Relaxed structures: Nb

In pure Nb, every Nb atom was replaced by Ti, Ta or W. Each began in the structure of Nb, and the atoms and the lattice relaxed within its symmetry.

Nb (Cccm), relaxed in r2SCAN (our DFT code):
{"group": "Cccm", "cell": {"a": 2.953, "b": 5.168, "c": 14.547}, "sites": [["Nb", "4c", 0, 0, 0], ["Nb", "8k", 0.25, 0.25, 0.3347]]}

Nb (Cccm), relaxed in PBEsol (our DFT code):
{"group": "Cccm", "cell": {"a": 2.859, "b": 5.244, "c": 14.366}, "sites": [["Nb", "4c", 0, 0, 0], ["Nb", "8k", 0.25, 0.25, 0.3357]]}

Nb (Cccm), relaxed in LDA (GPAW):
{"group": "Cccm", "cell": {"a": 2.802, "b": 5.266, "c": 14.178}, "sites": [["Nb", "4c", 0, 0, 0], ["Nb", "8k", 0.25, 0.25, 0.3364]]}

Nb (Cccm), relaxed in OFR2 (VASP):
{"group": "Cccm", "cell": {"a": 2.912, "b": 5.173, "c": 14.43}, "sites": [["Nb", "4c", 0, 0, 0], ["Nb", "8k", 0.25, 0.25, 0.335]]}

Nb (Cccm), relaxed in r2SCAN+SOC (our DFT code):
{"group": "Cccm", "cell": {"a": 2.95, "b": 5.173, "c": 14.549}, "sites": [["Nb", "4c", 0, 0, 0], ["Nb", "8k", 0.25, 0.25, 0.3347]]}

Nb (Cccm), relaxed in HSE06 (our DFT code):
{"group": "Cccm", "cell": {"a": 2.949, "b": 5.125, "c": 14.567}, "sites": [["Nb", "4c", 0, 0, 0], ["Nb", "8k", 0.25, 0.25, 0.3343]]}

Ti (Cccm), unstable to distortion according to a learned potential, relaxed in r2SCAN (our DFT code):
{"group": "Cccm", "cell": {"a": 2.895, "b": 4.985, "c": 14.295}, "sites": [["Ti", "4c", 0, 0, 0], ["Ti", "8k", 0.25, 0.25, 0.3329]]}

Ti (Cccm), unstable to distortion according to a learned potential, relaxed in PBEsol (our DFT code):
{"group": "Cccm", "cell": {"a": 2.848, "b": 4.916, "c": 14.176}, "sites": [["Ti", "4c", 0, 0, 0], ["Ti", "8k", 0.25, 0.25, 0.3332]]}

Ti (Cccm), unstable to distortion according to a learned potential, relaxed in OFR2 (VASP):
{"group": "Cccm", "cell": {"a": 2.87, "b": 4.95, "c": 14.268}, "sites": [["Ti", "4c", 0, 0, 0], ["Ti", "8k", 0.25, 0.25, 0.3331]]}

Ti (Cccm), unstable to distortion according to a learned potential, relaxed in r2SCAN+SOC (our DFT code):
{"group": "Cccm", "cell": {"a": 2.896, "b": 4.985, "c": 14.294}, "sites": [["Ti", "4c", 0, 0, 0], ["Ti", "8k", 0.25, 0.25, 0.3329]]}

Ti (Cccm), unstable to distortion according to a learned potential, relaxed in HSE06 (our DFT code):
{"group": "Cccm", "cell": {"a": 2.909, "b": 4.96, "c": 14.283}, "sites": [["Ti", "4c", 0, 0, 0], ["Ti", "8k", 0.25, 0.25, 0.3314]]}

Ta (Cccm), relaxed in PBEsol (our DFT code):
{"group": "Cccm", "cell": {"a": 2.917, "b": 5.109, "c": 14.538}, "sites": [["Ta", "4c", 0, 0, 0], ["Ta", "8k", 0.25, 0.25, 0.3341]]}

Ta (Cccm), relaxed in OFR2 (VASP):
{"group": "Cccm", "cell": {"a": 2.92, "b": 5.122, "c": 14.587}, "sites": [["Ta", "4c", 0, 0, 0], ["Ta", "8k", 0.25, 0.25, 0.3341]]}

Ta (Cccm), relaxed in r2SCAN+SOC (our DFT code):
{"group": "Cccm", "cell": {"a": 2.935, "b": 5.14, "c": 14.656}, "sites": [["Ta", "4c", 0, 0, 0], ["Ta", "8k", 0.25, 0.25, 0.334]]}

Ta (Cccm), relaxed in HSE06 (our DFT code):
{"group": "Cccm", "cell": {"a": 2.93, "b": 5.152, "c": 14.717}, "sites": [["Ta", "4c", 0, 0, 0], ["Ta", "8k", 0.25, 0.25, 0.3339]]}

W (Cccm), unstable to distortion according to a learned potential, relaxed in r2SCAN (our DFT code):
{"group": "Cccm", "cell": {"a": 2.743, "b": 5.129, "c": 13.917}, "sites": [["W", "4c", 0, 0, 0], ["W", "8k", 0.25, 0.25, 0.3365]]}

W (Cccm), unstable to distortion according to a learned potential, relaxed in PBEsol (our DFT code):
{"group": "Cccm", "cell": {"a": 2.738, "b": 5.078, "c": 13.879}, "sites": [["W", "4c", 0, 0, 0], ["W", "8k", 0.25, 0.25, 0.3362]]}

W (Cccm), unstable to distortion according to a learned potential, relaxed in LDA (GPAW):
{"group": "Cccm", "cell": {"a": 2.719, "b": 5.05, "c": 13.748}, "sites": [["W", "4c", 0, 0, 0], ["W", "8k", 0.25, 0.25, 0.3362]]}

W (Cccm), unstable to distortion according to a learned potential, relaxed in OFR2 (VASP):
{"group": "Cccm", "cell": {"a": 2.736, "b": 5.1, "c": 13.902}, "sites": [["W", "4c", 0, 0, 0], ["W", "8k", 0.25, 0.25, 0.3363]]}

W (Cccm), unstable to distortion according to a learned potential, relaxed in r2SCAN+SOC (our DFT code):
{"group": "Cccm", "cell": {"a": 2.739, "b": 5.091, "c": 14.051}, "sites": [["W", "4c", 0, 0, 0], ["W", "8k", 0.25, 0.25, 0.3362]]}

W (Cccm), unstable to distortion according to a learned potential, relaxed in HSE06 (our DFT code):
{"group": "Cccm", "cell": {"a": 2.73, "b": 5.208, "c": 13.747}, "sites": [["W", "4c", 0, 0, 0], ["W", "8k", 0.25, 0.25, 0.3381]]}
